Monoclinic TaNb3Ga2B2 from first principles

TaNb3Ga2B2 was derived from Ta2GaC (R3m) by replacing C by B, then replacing 75% of the Ta by Nb in an ordered pattern.

How was it computed?
We optimised the atoms and lattice with plane-wave r2SCAN, keeping the symmetry. For comparison we relaxed it with the hybrid HISS and PBEsol.

Computing times, on virtual CPUs of a shared AMD EPYC server
Method | k-points | One run
r2SCAN | 12×7×12 | 5 min on 1 CPU
PBEsol | 12×7×12 | 3 min on 1 CPU
HISS | 10×6×10 | 3.5 min on 8 CPUs
One run is the wall time to compute the 8-atom cell from scratch, at fixed geometry with those k-points, plus any analysis of its bands, orbitals and charges, which differs between methods.

HISS tends to make a metal's bands too wide and its moments too large, so a GGA is often nearer to measurement. HISS is a doubly range-separated hybrid on PBE, with exact exchange only at middle range. The density of states is a broadened average over interpolated bands, and can be 20% or more from the value at the Fermi level itself.

Where are the atoms?
data_TaNb3Ga2B2
_symmetry_space_group_name_H-M 'Cm'
_symmetry_Int_Tables_number 8
_cell_length_a 13.897
_cell_length_b 3.179
_cell_length_c 5.509
_cell_angle_alpha 90
_cell_angle_beta 97.62
_cell_angle_gamma 90
loop_
_atom_site_label
_atom_site_fract_x
_atom_site_fract_y
_atom_site_fract_z
B1 0.0891 0 0.6972
B2 0.5888 0 0.1954
Ga1 0.8404 0 0.2834
Ga2 0.3408 0 0.7769
Nb1 0.9977 0 0.9994
Nb2 0.4984 0 0.499
Nb3 0.6824 0 0.8941
Ta1 0.1812 0 0.394

What does the calculation predict?
Formation energy (eV/atom): r2SCAN gives −0.506, PBEsol gives −0.483
Volume per atom (Å³): r2SCAN gives 15.08, HISS gives 14.83, PBEsol gives 14.80
Bulk modulus (GPa): PBEsol gives 172
Density of states within 0.4 eV of E_F (states/eV per atom): r2SCAN gives 0.34, HISS gives 0.27, PBEsol gives 0.36
Shear modulus (GPa): PBEsol gives 104
Debye temperature from elasticity (K): PBEsol gives 466

It has no band gap in r2SCAN, and the states at the Fermi level are mainly Nb d. It has none in HISS either.

What is known of its stability?
At 0 K, r2SCAN finds no imaginary vibration at the zone centre.